Relaxed structures: ScTe

In ScTe, one Sc atom in 16 was replaced by Zr or Ta. All runs used one cell of 32 atoms, in which the atoms and the lattice relaxed.

Zr substituting for Sc in ScTe (P63/mmc), 1 in 16, relaxed in r2SCAN:
32
Lattice="8.2428 0.0059 0.0094 -4.1162 7.1465 -0.005 0.0156 -0.0005 13.7775" pbc="T T T"
Te 6.19 3.569 0.149
Sc 2.019 1.189 1.644
Sc 6.217 1.081 1.665
Sc 0.094 4.808 1.657
Sc 4.046 4.84 1.676
Te -0.004 2.388 3.424
Te 4.114 2.37 3.392
Te -2.05 5.968 3.412
Te 2.057 5.961 3.528
Sc 6.146 1.371 5.249
Sc 4.29 4.638 5.224
Sc -0.138 4.7 5.235
Sc 2.073 1.219 5.291
Te 4.068 7.098 6.698
Te 2.067 3.665 6.779
Te 0.039 7.127 6.874
Te -2.033 3.57 7.149
Zr 0.272 2.178 8.492
Sc 3.884 2.35 8.54
Sc 2.168 5.974 8.544
Sc -2.178 6.216 8.531
Te 0.023 4.756 10.223
Te 6.206 1.206 10.268
Te 4.137 4.772 10.331
Te 2.106 1.175 10.504
Sc 4.273 2.422 12.115
Sc -0.088 2.467 12.072
Sc -1.978 5.805 12.106
Sc 2.025 5.967 12.104
Te 0.039 0 13.678
Te 2.091 3.553 13.724
Te 4.114 0.022 13.765

Zr substituting for Sc in ScTe (P63/mmc), 1 in 16, relaxed in PBEsol:
32
Lattice="8.1046 -0.0103 0.0045 -4.0612 7.0308 -0.0008 0.0072 0.0027 13.652" pbc="T T T"
Te 6.066 3.494 0.224
Sc 6.143 0.991 1.634
Sc 1.947 1.155 1.62
Sc 0.125 4.739 1.632
Sc 3.922 4.8 1.649
Te 4.044 2.32 3.316
Te -0.01 2.347 3.393
Te -2.026 5.866 3.373
Te 2.011 5.852 3.556
Sc 2.068 1.201 5.222
Sc 6.016 1.388 5.218
Sc 4.246 4.502 5.19
Sc -0.188 4.599 5.211
Te 3.987 6.968 6.586
Te 2.017 3.606 6.716
Te 0.029 6.993 6.812
Te -2.009 3.519 7.151
Zr 0.24 2.13 8.409
Sc -2.165 6.128 8.448
Sc 3.809 2.29 8.456
Sc 2.141 5.89 8.451
Te 0.005 4.676 10.09
Te 6.089 1.182 10.166
Te 4.051 4.684 10.233
Te 2.049 1.157 10.436
Sc 4.224 2.394 12.012
Sc -0.14 2.478 11.989
Sc -1.937 5.657 12.006
Sc 1.945 5.853 12
Te 0.043 0.006 13.486
Te 4.023 0.032 13.634
Te 2.049 3.475 13.581

Zr substituting for Sc in ScTe (P63/mmc), 1 in 16, relaxed in HISS:
32
Lattice="8.1963 -0.0523 0.0096 -4.1435 7.0766 -0.0079 0.0158 -0.0062 13.7906" pbc="T T T"
Te 4.052 0.004 0.076
Te 6.101 3.495 0.246
Sc 6.263 0.981 1.669
Sc 1.901 1.221 1.653
Sc 0.148 4.682 1.662
Sc 3.899 4.789 1.716
Te 4.074 2.305 3.336
Te -2.076 5.904 3.343
Te -0.016 2.352 3.457
Te 1.994 5.871 3.592
Sc 6.057 1.428 5.237
Sc 4.37 4.487 5.238
Sc -0.314 4.624 5.228
Sc 2.106 1.138 5.265
Te 3.962 6.989 6.631
Te 2.005 3.613 6.667
Te 0.015 7.015 6.919
Te -2.042 3.523 7.297
Zr 0.351 2.115 8.531
Sc -2.272 6.209 8.545
Sc 3.725 2.316 8.557
Sc 2.187 5.799 8.564
Te 6.169 1.131 10.206
Te 0 4.682 10.184
Te 4.082 4.667 10.391
Te 2.087 1.136 10.607
Sc 4.353 2.301 12.098
Sc -0.21 2.471 12.083
Sc -1.92 5.662 12.088
Sc 1.902 5.924 12.105
Te 2.08 3.471 13.634
Te -4.078 7.053 13.6

Ta substituting for Sc in ScTe (P63/mmc), 1 in 16, relaxed in r2SCAN:
32
Lattice="8.1955 0.0002 0.0522 -4.0976 7.1048 -0.0501 0.0865 -0.0456 13.8307" pbc="T T T"
Te -2.033 3.538 0.172
Sc 6.155 1.052 1.732
Sc 1.986 1.207 1.664
Sc 0.107 4.799 1.682
Sc 3.984 4.809 1.71
Te 4.061 2.375 3.422
Te -2.076 5.944 3.384
Te -0.02 2.379 3.454
Te 2.044 5.922 3.596
Sc -0.23 4.721 5.218
Sc 2.116 1.159 5.337
Sc 6.033 1.399 5.271
Sc 4.332 4.58 5.326
Te 8.109 0.029 6.805
Te 1.966 3.613 6.797
Te 0.062 7.067 6.93
Te -1.937 3.488 7.27
Ta 0.504 2.047 8.642
Sc 3.757 2.324 8.606
Sc 2.205 5.865 8.578
Sc -2.194 6.245 8.552
Te 0.089 4.632 10.211
Te 6.279 1.17 10.275
Te 4.155 4.706 10.391
Te 2.184 1.105 10.651
Sc -0.047 2.405 12.091
Sc -1.896 5.659 12.116
Sc 2.049 5.915 12.125
Sc 4.39 2.376 12.169
Te -3.997 7.054 13.687
Te 4.137 -0.018 13.841
Te 2.144 3.493 13.754

Ta substituting for Sc in ScTe (P63/mmc), 1 in 16, relaxed in PBEsol:
32
Lattice="8.0104 0.0016 0.0299 -4.0039 7.0389 -0.0246 0.048 -0.0179 13.6503" pbc="T T T"
Te 1.999 3.471 0.091
Te 6.019 3.463 0.279
Sc 1.93 1.021 1.636
Sc 6.03 0.924 1.685
Sc 0.062 4.882 1.653
Sc 3.937 4.897 1.656
Te -0.023 2.354 3.345
Te 3.975 2.351 3.289
Te -2.033 5.876 3.471
Te 2.008 5.853 3.612
Sc 2.057 1.343 5.245
Sc 5.91 1.46 5.22
Sc -0.154 4.552 5.179
Sc 4.145 4.402 5.282
Te 3.968 7.024 6.533
Te 0.028 6.993 6.75
Te 1.898 3.622 6.935
Te -1.894 3.48 7.243
Sc -2.147 6.207 8.446
Ta 0.291 1.951 8.508
Sc 3.77 2.232 8.484
Sc 2.182 6.081 8.456
Te 0.063 4.631 9.998
Te 6.069 1.224 10.24
Te 4.026 4.696 10.187
Te 2.07 1.123 10.489
Sc -0.03 2.538 11.957
Sc 4.157 2.519 12.025
Sc -1.896 5.564 11.996
Sc 1.973 5.724 11.992
Te 0.052 0.011 13.428
Te 4.016 0.047 13.532

Ta substituting for Sc in ScTe (P63/mmc), 1 in 16, relaxed in HISS:
32
Lattice="8.1217 -0.0229 0.0628 -4.0806 7.0589 -0.0604 0.1038 -0.0553 13.8387" pbc="T T T"
Te -2.024 3.503 0.264
Sc 1.942 1.157 1.66
Sc 0.109 4.782 1.69
Sc 3.922 4.813 1.727
Sc 6.127 0.981 1.756
Te 4.016 2.338 3.374
Te -0.007 2.352 3.428
Te -2.064 5.909 3.367
Te 2.007 5.87 3.642
Sc -0.324 4.613 5.213
Sc 2.111 1.163 5.323
Sc 5.976 1.488 5.27
Sc 4.368 4.458 5.328
Te 8.037 -0.004 6.745
Te 1.925 3.593 6.805
Te 0.066 6.994 6.889
Te -1.924 3.451 7.366
Sc 3.65 2.241 8.632
Sc 2.216 5.872 8.57
Sc -2.197 6.265 8.551
Ta 0.535 1.958 8.667
Te 0.118 4.586 10.189
Te 6.232 1.136 10.302
Te 4.106 4.653 10.36
Te 2.174 1.066 10.751
Sc -0.083 2.425 12.104
Sc -1.897 5.488 12.103
Sc 2.045 5.823 12.126
Sc 4.423 2.428 12.173
Te -3.954 7 13.633
Te 4.108 -0.027 13.806
Te 2.139 3.438 13.775
